Magnetic moments of ErCr4Al8 (I4/mmm)

The starting structure is Materials Project mp-1104146.

Method
VASP relaxed the atoms and the lattice in PBE, with PBE PAW potentials (Al, Cr_pv, Er_3), a 520 eV cutoff, Gaussian smearing of 0.1 eV and 5×3×3 k-points along the computed cell's own vectors. The spins are collinear and spin–orbit coupling is left out, so no moment has an orbital part. An atom's moment is the part within a sphere round it, so the atoms' moments needn't add up to the cell's. In a test, such moments on V to Ni lay typically 0.2 to 0.4 μB from measured ordered moments. In a test, a search of spin orders like the one below ended with antiparallel spins for three in four known antiferromagnets, and with parallel ones for seven in eight ferromagnets.

Computing times, on virtual CPUs of a shared Intel Xeon server
Method | k-points | Work | Runs | Total CPU time
PBE (VASP) | 5×3×3 | 1 cell of 26 atoms, relaxed | 9 | 5.1 h
A total includes any relaxation, mostly from another method's geometry, and further runs for band edges, spin states, other properties or references, whose cells and meshes can differ.

The 4f electrons of Er are frozen in the core, as in Er³⁺, so no computed moment includes theirs. By Hund's rules the free ion has 9 μB, from spin and orbit together, and a crystal's field can lower that. The PBE formation energy is against the pure elements, each relaxed by the same method, and has no fitted corrections. In a test on known compounds, such values lay typically 0.05 eV per atom from measured enthalpies, and over 0.18 in one case of ten. It doesn't show whether the crystal is stable against other compounds.

Structure
The crystal is tetragonal (I4/mmm). Its 26-atom cell in fractional coordinates:
a, b, c = 5.05, 8.909, 8.909 Å; α, β, γ = 90°, 90°, 90°
Al 0 0 0.6626
Al 0 0 0.3374
Al 0 0.6626 0
Al 0 0.3374 0
Al 0 0.5 0.7213
Al 0.5 0 0.7787
Al 0.5 0.2213 0
Al 0 0.2787 0.5
Al 0.5 0.5 0.1626
Al 0.5 0.5 0.8374
Al 0.5 0.1626 0.5
Al 0.5 0.8374 0.5
Al 0.5 0 0.2213
Al 0 0.5 0.2787
Al 0 0.7213 0.5
Al 0.5 0.7787 0
Cr 0.25 0.25 0.75
Cr 0.75 0.25 0.75
Cr 0.75 0.25 0.25
Cr 0.75 0.75 0.75
Cr 0.75 0.75 0.25
Cr 0.25 0.75 0.25
Cr 0.25 0.75 0.75
Cr 0.25 0.25 0.25
Er 0 0 0
Er 0.5 0.5 0.5

Spin moments in μB, without the 4f electrons of Er, in the same order of atoms:
PBE: 0.00 0.00 0.00 0.00 0.00 0.00 0.00 0.00 0.00 0.00 0.00 0.00 0.00 0.00 0.00 0.00 0.90 −0.90 0.90 0.90 −0.90 0.90 −0.90 −0.90 0.00 0.00

Results
Property | Method and value
Net spin moment of the 26-atom cell, without the 4f electrons of Er | PBE gives 0.00 μB
Formation energy | PBE gives −0.212 eV/atom
Volume | PBE gives 15.41 Å³ per atom

In PBE the state given has antiparallel spins that cancel, and no gap or one of under 0.1 eV. Its spins started with sizes of 3 μB on Cr. The cell was doubled to hold this order. The crystal was first relaxed from a start with parallel spins, and two other patterns of signs were then tried at that geometry. The lower lay 6 meV per atom of Cr below the first state, so it was relaxed in its turn and is the one given. The first had parallel spins, with a net moment of 3.93 μB for this cell. So small a difference leaves the true order open. The relaxation kept the symmetry of the atoms and their starting spins. Any distortions of under 0.02 Å were then averaged out.